Relaxed structures: Ge2SSe

A uniaxial stress strained Ge2SSe along [010]. Positive strain is tensile. Indices refer to the conventional cell of the ordered crystal (P21/m). The atoms and the rest of the lattice relaxed, so that the only stress is the imposed one.

Ge2SSe (P21/m), -1.5% uniaxial strain along [010], relaxed in rev-vdW-DF2 (VASP):
{"group": "P2_1/m", "cell": {"a": 4.42, "b": 3.731, "c": 10.749, "beta": 90.64}, "sites": [["Ge", "2e", 0.1111, 0.25, 0.8691], ["Ge", "2e", 0.3616, 0.25, 0.3861], ["S", "2e", 0.0005, 0.25, 0.6443], ["Se", "2e", 0.4919, 0.25, 0.1506]]}

Ge2SSe (P21/m), -0.75% uniaxial strain along [010], relaxed in rev-vdW-DF2 (VASP):
{"group": "P2_1/m", "cell": {"a": 4.388, "b": 3.76, "c": 10.748, "beta": 90.65}, "sites": [["Ge", "2e", 0.1095, 0.25, 0.8688], ["Ge", "2e", 0.3631, 0.25, 0.3859], ["S", "2e", 0.0004, 0.25, 0.6441], ["Se", "2e", 0.4917, 0.25, 0.1503]]}

Ge2SSe (P21/m), +0.75% uniaxial strain along [010], relaxed in rev-vdW-DF2 (VASP):
{"group": "P2_1/m", "cell": {"a": 4.324, "b": 3.817, "c": 10.757, "beta": 90.58}, "sites": [["Ge", "2e", 0.1038, 0.25, 0.8678], ["Ge", "2e", 0.3671, 0.25, 0.3848], ["S", "2e", 0.0003, 0.75, 0.3563], ["Se", "2e", 0.4928, 0.25, 0.1495]]}

Ge2SSe (P21/m), +1.5% uniaxial strain along [010], relaxed in rev-vdW-DF2 (VASP):
{"group": "P2_1/m", "cell": {"a": 4.294, "b": 3.845, "c": 10.765, "beta": 90.55}, "sites": [["Ge", "2e", 0.101, 0.25, 0.8672], ["Ge", "2e", 0.3693, 0.25, 0.3842], ["S", "2e", 0.0008, 0.75, 0.3566], ["Se", "2e", 0.4934, 0.25, 0.1492]]}

Ge2SSe (P21/m), +1.5% uniaxial strain along [010], other dimensions held, relaxed in rev-vdW-DF2 (VASP):
{"group": "P2_1/m", "cell": {"a": 4.359, "b": 3.845, "c": 10.749, "beta": 90.61}, "sites": [["Ge", "2e", 0.1061, 0.25, 0.8674], ["Ge", "2e", 0.3652, 0.25, 0.3849], ["S", "2e", 0.0027, 0.75, 0.3563], ["Se", "2e", 0.4949, 0.25, 0.15]]}
